Relaxed structures: MoNbTe4

In MoNbTe4, one Mo atom in 4 was replaced by Fe or W. All runs used one cell of 24 atoms, in which the atoms and the lattice relaxed.

MoNbTe4 (P-6m2), relaxed in rVV10:
{"group": "P-6m2", "cell": {"a": 3.669, "c": 14.042}, "sites": [["Mo", "1e", "2/3", "1/3", 0], ["Nb", "1b", 0, 0, 0.5], ["Te", "2g", 0, 0, 0.128], ["Te", "2i", "2/3", "1/3", 0.3665]]}

Fe substituting for Mo in MoNbTe4 (P-6m2), 1 in 4, spin-polarized, relaxed in rVV10:
{"group": "P-6m2", "cell": {"a": 7.367, "c": 13.842}, "sites": [["Fe", "1a", 0, 0, 0], ["Mo", "3j", 0.0063, 0.5031, 0], ["Nb", "1d", "1/3", "2/3", 0.5], ["Nb", "3k", 0.3498, 0.1749, 0.5], ["Te", "2g", 0, 0, 0.3721], ["Te", "2h", "1/3", "2/3", 0.1315], ["Te", "6n", 0.0008, 0.5004, 0.3632], ["Te", "6n", 0.3238, 0.1619, 0.1245]]}

W substituting for Mo in MoNbTe4 (P-6m2), 1 in 4, relaxed in rVV10:
{"group": "P-6m2", "cell": {"a": 7.34, "c": 14.04}, "sites": [["Mo", "3j", 0.0011, 0.5006, 0], ["Nb", "1d", "1/3", "2/3", 0.5], ["Nb", "3k", 0.3215, 0.1608, 0.5], ["Te", "2g", 0, 0, 0.3621], ["Te", "2h", "1/3", "2/3", 0.1284], ["Te", "6n", 0.3337, 0.1668, 0.1279], ["Te", "6n", 0.5005, 0.001, 0.3683], ["W", "1a", 0, 0, 0]]}
